Relaxed structures: Ga2BiSbO8

In Ga2BiSbO8, every O atom was replaced by S or Se. Each began in the structure of Ga2BiSbO8, and the atoms and the lattice relaxed within its symmetry.

Ga2BiSbO8 (Cmmm), relaxed in HSE06:
{"group": "Cmmm", "cell": {"a": 6.449, "b": 6.649, "c": 6.252}, "sites": [["Bi", "2a", 0, 0, 0], ["Ga", "4l", 0, 0.5, 0.2568], ["O", "4g", 0.1846, 0.5, 0], ["O", "4h", 0.1953, 0.5, 0.5], ["O", "8n", 0, 0.1981, 0.2614], ["Sb", "2d", 0, 0, 0.5]]}

Ga2BiSbS8 (Cmmm), unstable to distortion according to a learned potential, relaxed in PBEsol:
{"group": "Cmmm", "cell": {"a": 8.25, "b": 8.501, "c": 7.536}, "sites": [["Bi", "2a", 0, 0, 0], ["Ga", "4l", 0, 0.5, 0.255], ["S", "4g", 0.1758, 0.5, 0], ["S", "4h", 0.1871, 0.5, 0.5], ["S", "8n", 0, 0.2058, 0.2627], ["Sb", "2d", 0, 0, 0.5]]}

Ga2BiSbS8 (Cmmm), unstable to distortion according to a learned potential, relaxed in HSE06:
{"group": "Cmmm", "cell": {"a": 8.272, "b": 8.992, "c": 7.294}, "sites": [["Bi", "2a", 0, 0, 0], ["Ga", "4l", 0, 0.5, 0.2543], ["S", "4g", 0.1781, 0.5, 0], ["S", "4h", 0.1853, 0.5, 0.5], ["S", "8n", 0, 0.1938, 0.2611], ["Sb", "2d", 0, 0, 0.5]]}

Ga2BiSbSe8 (Cmmm), unstable to distortion according to a learned potential, relaxed in PBEsol:
{"group": "Cmmm", "cell": {"a": 8.761, "b": 8.897, "c": 8.001}, "sites": [["Bi", "2a", 0, 0, 0], ["Ga", "4l", 0, 0.5, 0.254], ["Sb", "2d", 0, 0, 0.5], ["Se", "4g", 0.1764, 0.5, 0], ["Se", "4h", 0.1863, 0.5, 0.5], ["Se", "8n", 0, 0.2112, 0.2601]]}

Ga2BiSbSe8 (Cmmm), unstable to distortion according to a learned potential, relaxed in HSE06:
{"group": "Cmmm", "cell": {"a": 8.809, "b": 9.297, "c": 7.758}, "sites": [["Bi", "2a", 0, 0, 0], ["Ga", "4l", 0, 0.5, 0.2542], ["Sb", "2d", 0, 0, 0.5], ["Se", "4g", 0.178, 0.5, 0], ["Se", "4h", 0.186, 0.5, 0.5], ["Se", "8n", 0, 0.2002, 0.2628]]}
